Relaxed structures: BaCa2PSb

In BaCa2PSb, every Sb atom was replaced by As or Bi. Each began in the structure of BaCa2PSb, and the atoms and the lattice relaxed within its symmetry.

BaCa2PSb (P4mm), relaxed in PBEsol (Quantum ESPRESSO):
{"group": "P4mm", "cell": {"a": 5.203, "c": 6.801}, "sites": [["Ba", "1a", 0, 0, 0.0036], ["Ca", "2c", 0, 0.5, 0.4372], ["P", "1a", 0, 0, 0.5559], ["Sb", "1b", 0.5, 0.5, 0.1543]]}

BaCa2PSb (P4mm), relaxed in vdW-DF3-opt2 (Quantum ESPRESSO):
{"group": "P4mm", "cell": {"a": 5.197, "c": 6.864}, "sites": [["Ba", "1a", 0, 0, 0.0034], ["Ca", "2c", 0, 0.5, 0.4356], ["P", "1a", 0, 0, 0.5599], ["Sb", "1b", 0.5, 0.5, 0.1536]]}

BaCa2PAs (P4mm), relaxed in r2SCAN (VASP):
{"group": "P4mm", "cell": {"a": 5.028, "c": 7.197}, "sites": [["As", "1b", 0.5, 0.5, 0.1788], ["Ba", "1a", 0, 0, 0.9954], ["Ca", "2c", 0, 0.5, 0.4193], ["P", "1a", 0, 0, 0.5752]]}

BaCa2PAs (P4mm), relaxed in PBEsol (Quantum ESPRESSO):
{"group": "P4mm", "cell": {"a": 4.979, "c": 7.084}, "sites": [["As", "1b", 0.5, 0.5, 0.1764], ["Ba", "1a", 0, 0, 0.9977], ["Ca", "2c", 0, 0.5, 0.4198], ["P", "1a", 0, 0, 0.5744]]}

BaCa2PAs (P4mm), relaxed in HSE06 (VASP):
{"group": "P4mm", "cell": {"a": 5.03, "c": 7.185}, "sites": [["As", "1b", 0.5, 0.5, 0.1779], ["Ba", "1a", 0, 0, 0.9954], ["Ca", "2c", 0, 0.5, 0.4199], ["P", "1a", 0, 0, 0.5751]]}

BaCa2PBi (P4mm), relaxed in PBEsol (Quantum ESPRESSO):
{"group": "P4mm", "cell": {"a": 5.292, "c": 6.625}, "sites": [["Ba", "1a", 0, 0, 0.0076], ["Bi", "1b", 0.5, 0.5, 0.1413], ["Ca", "2c", 0, 0.5, 0.4466], ["P", "1a", 0, 0, 0.5461]]}

BaCa2PBi (P4mm), relaxed in vdW-DF3-opt2 (Quantum ESPRESSO):
{"group": "P4mm", "cell": {"a": 5.289, "c": 6.692}, "sites": [["Ba", "1a", 0, 0, 0.0072], ["Bi", "1b", 0.5, 0.5, 0.1419], ["Ca", "2c", 0, 0.5, 0.4443], ["P", "1a", 0, 0, 0.5504]]}

BaCa2PBi (P4mm), relaxed in HSE06 (VASP):
{"group": "P4mm", "cell": {"a": 5.311, "c": 6.857}, "sites": [["Ba", "1a", 0, 0, 0.0036], ["Bi", "1b", 0.5, 0.5, 0.1461], ["Ca", "2c", 0, 0.5, 0.4419], ["P", "1a", 0, 0, 0.5546]]}

BaCa2PAs (P4mm), held on the lattice of BaCa2PSb, relaxed in r2SCAN (VASP):
{"group": "P4mm", "cell": {"a": 5.239, "c": 6.998}, "sites": [["As", "1b", 0.5, 0.5, 0.1877], ["Ba", "1a", 0, 0, 0.9975], ["Ca", "2c", 0, 0.5, 0.4221], ["P", "1a", 0, 0, 0.5588]]}

BaCa2PAs (P4mm), held on the lattice of BaCa2PSb, relaxed in PBEsol (Quantum ESPRESSO):
{"group": "P4mm", "cell": {"a": 5.203, "c": 6.802}, "sites": [["As", "1b", 0.5, 0.5, 0.1856], ["Ba", "1a", 0, 0, 0.001], ["Ca", "2c", 0, 0.5, 0.4239], ["P", "1a", 0, 0, 0.5536]]}

BaCa2PAs (P4mm), held on the lattice of BaCa2PSb, relaxed in HSE06 (VASP):
{"group": "P4mm", "cell": {"a": 5.232, "c": 6.997}, "sites": [["As", "1b", 0.5, 0.5, 0.1863], ["Ba", "1a", 0, 0, 0.9973], ["Ca", "2c", 0, 0.5, 0.4225], ["P", "1a", 0, 0, 0.5596]]}
